Relaxed structures: CaNi2Ga2

The outermost plane of Ca on both faces of a (100) film of CaNi2Ga2 was replaced by Li, Sr or Eu. The film has 20 atoms in its cell. They relaxed, at the in-plane lattice that an earlier step gave it.

A (100) film of CaNi2Ga2, about 8 Å thick, relaxed in PBEsol:
20
Lattice="4.1196 0 0 0 9.5252 0 0 0 19.1793" pbc="T T F"
Ga 0 4.813 6.417
Ga 2.06 8.319 6.43
Ni 2.06 5.955 6.512
Ca 2.06 2.248 6.603
Ni 0 9.343 6.903
Ni 2.06 0.029 8.518
Ni 0 3.572 8.474
Ga 2.06 4.807 8.578
Ca 0 7.142 8.55
Ga 0 1.252 8.683
Ga 2.06 8.274 10.497
Ca 2.06 2.383 10.629
Ga 0 4.718 10.601
Ni 2.06 5.953 10.706
Ni 0 9.496 10.661
Ni 2.06 0.182 12.276
Ca 0 7.277 12.576
Ga 0 1.207 12.749
Ni 0 3.57 12.667
Ga 2.06 4.712 12.762

A (100) film of CaNi2Ga2, about 8 Å thick, relaxed in r2SCAN:
20
Lattice="4.1196 0 0 0 9.5252 0 0 0 19.1793" pbc="T T F"
Ga 0 4.793 6.404
Ga 2.06 8.324 6.4
Ca 2.06 2.243 6.544
Ni 2.06 5.949 6.477
Ni 0 9.337 6.874
Ni 2.06 0.014 8.516
Ni 0 3.569 8.48
Ca 0 7.141 8.545
Ga 2.06 4.807 8.56
Ga 0 1.241 8.658
Ga 2.06 8.284 10.522
Ca 2.06 2.384 10.634
Ga 0 4.718 10.62
Ni 2.06 5.956 10.7
Ni 0 9.511 10.664
Ni 2.06 0.188 12.306
Ca 0 7.282 12.635
Ni 0 3.576 12.702
Ga 0 1.201 12.78
Ga 2.06 4.733 12.775

A (100) film of CaNi2Ga2, about 8 Å thick, with Li for the outermost Ca, relaxed in PBEsol:
20
Lattice="4.1196 0 0 0 9.5252 0 0 0 19.3459" pbc="T T F"
Ga 0 4.809 6.551
Ni 2.06 5.921 6.612
Ga 2.06 8.252 6.607
Ni 0 9.248 7.044
Li 2.06 2.326 7.114
Ni 2.06 0.027 8.645
Ni 0 3.581 8.594
Ga 2.06 4.765 8.644
Ga 0 1.27 8.71
Ca 0 7.118 8.68
Ga 2.06 8.255 10.636
Ca 2.06 2.407 10.666
Ga 0 4.76 10.702
Ni 0 9.498 10.701
Ni 2.06 5.944 10.752
Li 0 7.199 12.232
Ni 2.06 0.277 12.302
Ga 0 1.274 12.739
Ni 0 3.604 12.734
Ga 2.06 4.716 12.795

A (100) film of CaNi2Ga2, about 8 Å thick, with Li for the outermost Ca, relaxed in r2SCAN:
20
Lattice="4.1196 0 0 0 9.5252 0 0 0 19.3459" pbc="T T F"
Ga 0 4.778 6.549
Ni 2.06 5.905 6.587
Ga 2.06 8.244 6.568
Ni 0 9.257 6.988
Li 2.06 2.331 7.081
Ni 2.06 0.012 8.62
Ni 0 3.564 8.598
Ga 2.06 4.763 8.637
Ga 0 1.243 8.693
Ca 0 7.128 8.666
Ca 2.06 2.397 10.68
Ga 0 4.762 10.709
Ni 2.06 5.961 10.748
Ga 2.06 8.283 10.653
Ni 0 9.513 10.726
Li 0 7.194 12.265
Ni 2.06 0.269 12.358
Ga 0 1.281 12.778
Ni 0 3.621 12.759
Ga 2.06 4.747 12.797

A (100) film of CaNi2Ga2, about 8 Å thick, with Sr for the outermost Ca, relaxed in PBEsol:
20
Lattice="4.1196 0 0 0 9.5252 0 0 0 19.3459" pbc="T T F"
Sr 2.06 2.215 6.435
Ga 0 4.856 6.479
Ga 2.06 8.31 6.53
Ni 2.06 5.965 6.592
Ni 0 9.314 7.007
Ni 2.06 0.022 8.635
Ni 0 3.6 8.551
Ga 2.06 4.809 8.647
Ga 0 1.275 8.745
Ca 0 7.132 8.661
Ga 2.06 8.251 10.601
Ca 2.06 2.393 10.685
Ga 0 4.716 10.699
Ni 0 9.504 10.711
Ni 2.06 5.925 10.795
Ni 2.06 0.212 12.339
Ga 0 1.216 12.816
Ni 0 3.56 12.754
Ga 2.06 4.669 12.867
Sr 0 7.31 12.911

A (100) film of CaNi2Ga2, about 8 Å thick, with Sr for the outermost Ca, relaxed in r2SCAN:
20
Lattice="4.1196 0 0 0 9.5252 0 0 0 19.3459" pbc="T T F"
Sr 2.06 2.207 6.357
Ga 0 4.838 6.467
Ga 2.06 8.311 6.497
Ni 2.06 5.959 6.556
Ni 0 9.303 6.976
Ni 2.06 0.004 8.632
Ni 0 3.596 8.559
Ga 2.06 4.807 8.626
Ga 0 1.262 8.717
Ca 0 7.131 8.66
Ga 2.06 8.263 10.629
Ca 2.06 2.394 10.686
Ga 0 4.718 10.72
Ni 0 9.521 10.714
Ni 2.06 5.929 10.786
Ni 2.06 0.222 12.37
Ga 0 1.214 12.849
Ni 0 3.566 12.79
Ga 2.06 4.688 12.879
Sr 0 7.318 12.989

A (100) film of CaNi2Ga2, about 8 Å thick, with Eu for the outermost Ca, spin-polarized, relaxed in PBEsol:
20
Lattice="4.1196 0 0 0 9.5252 0 0 0 19.3459" pbc="T T F"
Ga 0 4.826 6.474
Ga 2.06 8.339 6.511
Eu 2.06 2.234 6.627
Ni 2.06 5.974 6.602
Ni 0 9.379 6.972
Ni 0 3.583 8.54
Ni 2.06 0.046 8.611
Ca 0 7.145 8.618
Ga 2.06 4.808 8.664
Ga 0 1.264 8.778
Ga 2.06 8.261 10.568
Ca 2.06 2.38 10.728
Ga 0 4.717 10.682
Ni 0 9.479 10.735
Ni 2.06 5.943 10.806
Ni 2.06 0.147 12.374
Ni 0 3.551 12.744
Eu 0 7.291 12.719
Ga 0 1.186 12.835
Ga 2.06 4.7 12.872

A (100) film of CaNi2Ga2, about 8 Å thick, with Eu for the outermost Ca, spin-polarized, relaxed in r2SCAN:
20
Lattice="4.1196 0 0 0 9.5252 0 0 0 19.3459" pbc="T T F"
Eu 2.06 2.219 6.516
Ga 0 4.813 6.468
Ga 2.06 8.332 6.48
Ni 2.06 5.965 6.565
Ni 0 9.352 6.946
Ni 2.06 0.021 8.61
Ni 0 3.581 8.556
Ga 2.06 4.805 8.638
Ca 0 7.142 8.626
Ga 0 1.25 8.743
Ga 2.06 8.275 10.603
Ca 2.06 2.383 10.72
Ga 0 4.72 10.708
Ni 0 9.504 10.736
Ni 2.06 5.944 10.79
Ni 2.06 0.173 12.4
Ni 0 3.56 12.781
Eu 0 7.306 12.83
Ga 0 1.193 12.866
Ga 2.06 4.712 12.878
